Relaxed structures: Co2Ag2Cu

The outermost plane of Ag on both faces of a (001) film of Co2Ag2Cu was replaced by Ni, Ru or In. The film has 10 atoms in its cell. They relaxed, at the in-plane lattice that an earlier step gave it.

A (001) film of Co2Ag2Cu, about 11 Å thick (on the ordered crystal's own axes), spin-polarized, relaxed in PBEsol:
10
Lattice="2.697 0 0 -1.3485 4.4505 0 0 0 22.8464" pbc="T T F"
Ag 0 1.578 6.496
Co 1.349 3.508 7.814
Cu 1.349 0.999 8.632
Co 0 2.936 9.575
Ag 0 0.488 10.811
Ag 1.349 2.56 12.036
Co 1.349 0.112 13.271
Cu 0 2.05 14.215
Co 1.349 3.99 15.033
Ag 1.349 1.47 16.35

A (001) film of Co2Ag2Cu, about 11 Å thick (on the ordered crystal's own axes), with Ni for the outermost Ag, spin-polarized, relaxed in PBEsol:
10
Lattice="2.697 0 0 -1.3485 4.4505 0 0 0 22.8532" pbc="T T F"
Ni 0 2.034 7.137
Co 1.349 3.922 7.623
Cu 1.349 1.109 8.843
Co 0 3.098 9.39
Ag 0 0.482 10.928
Ag 1.349 2.566 11.926
Co 0 4.4 13.463
Cu 0 1.94 14.01
Co 1.349 3.577 15.23
Ni 1.349 1.014 15.717

A (001) film of Co2Ag2Cu, about 11 Å thick (on the ordered crystal's own axes), with Ru for the outermost Ag, spin-polarized, relaxed in PBEsol:
10
Lattice="2.697 0 0 -1.3485 4.4505 0 0 0 22.8532" pbc="T T F"
Ru 0 2.221 7.054
Co 1.349 4.192 7.5
Cu 1.349 1.247 8.935
Co 0 3.253 9.315
Ag 0 0.481 10.976
Ag 1.349 2.567 11.877
Co 0 4.246 13.538
Cu 0 1.801 13.918
Co 1.349 3.307 15.353
Ru 1.349 0.827 15.8

A (001) film of Co2Ag2Cu, about 11 Å thick (on the ordered crystal's own axes), with In for the outermost Ag, spin-polarized, relaxed in PBEsol:
10
Lattice="2.697 0 0 -1.3485 4.4505 0 0 0 22.8532" pbc="T T F"
In 0 1.597 6.363
Co 1.349 3.523 7.781
Cu 1.349 1.009 8.645
Co 0 2.94 9.567
Ag 0 0.487 10.823
Ag 1.349 2.562 12.031
Co 1.349 0.109 13.286
Cu 0 2.039 14.208
Co 1.349 3.976 15.073
In 1.349 1.451 16.49
